Computed properties of TaMoO5 (Pmma)

This crystal was derived from IrMoO5 (Pmc21; itself made from Ta2O5 by substitution) by replacing Ir by Ta.

How was it computed?
We optimised the atoms and lattice with plane-wave r2SCAN in our DFT code, keeping the symmetry. We then ran the hybrid HSE06 (our DFT code) on the result. For comparison we relaxed it with PBEsol (our DFT code) and the machine-learned potential PET-MAD-S 1.6.

Computing times, on virtual CPUs of a shared AMD EPYC server
Method | k-points | One run
r2SCAN (our DFT code) | 9×6×5 | 92 s on 1 CPU
r2SCAN (VASP) | 9×6×5 | not given
PBEsol (our DFT code) | 9×6×5 | 54 s on 1 CPU
rMS-RPBEl (VASP) | 9×6×5 | not given
HSE06 (our DFT code) | 9×6×5 | 3.1 min on 8 CPUs
PET-MAD-S 1.6 | n/a | under 1 s on 1 CPU
PBEsol+DMFT (w2dynamics) | 10×6×6 | not given
One run is the wall time to compute the 14-atom cell from scratch, at fixed geometry with those k-points, plus any analysis of its bands, orbitals and charges, which differs between methods. DMFT's k-points and times are for primitive cells, which can have fewer atoms, and one run covers its bands and all the iterations of its loop.

A machine-learned potential finds that this structure, once disturbed, distorts and gains at least 44 meV per atom. HSE06 tends to make a metal's bands too wide and its moments too large, so a GGA is often nearer to measurement. The density of states is a broadened average over interpolated bands, and can be 20% or more from the value at the Fermi level itself.

Where are the atoms?
{"space_group": "Pmma (No. 51)", "abc_angstrom": [7.411, 3.814, 6.096], "angles": [90, 90, 90], "sites": [["O", "2a", 0, 0, 0], ["O", "2e", 0.25, 0, 0.5526], ["O", "4j", 0.0743, 0.5, 0.3121], ["O", "2f", 0.75, 0.5, 0.1303], ["Mo", "2f", 0.25, 0.5, 0.5295], ["Ta", "2b", 0, 0.5, 0]]}

What does the calculation predict?
Method | Formation energy (eV/atom) | Volume per atom (Å³) | Density of states within 0.4 eV of E_F (states/eV per atom) | Highest phonon at Γ (cm⁻¹)
r2SCAN | −2.477 | 12.30 | 0.29 | n/a
HSE06 | n/a | n/a | 0.23 | n/a
PBEsol | −2.340 | 12.25 | 0.29 | 823
PET-MAD-S 1.6 | n/a | 12.31 | n/a | 819

It has no band gap in r2SCAN, and the states at the Fermi level are mainly Mo d. It has none in HSE06 either. Dynamical mean-field theory (PBEsol+DMFT in w2dynamics; U = 3.7 eV and J = 0.53 eV on Mo d; a static U of 8 eV on O p) describes the paramagnet at 600 K. Such results depend on U and J, and some true Mott insulators stay metals. The paramagnet is a Fermi liquid. It has a mass enhancement of 1.3 and no large unscreened d moment.

What is known of its stability?
At 0 K, PBEsol finds it unstable, with imaginary vibration at the zone centre (down to 149i cm⁻¹).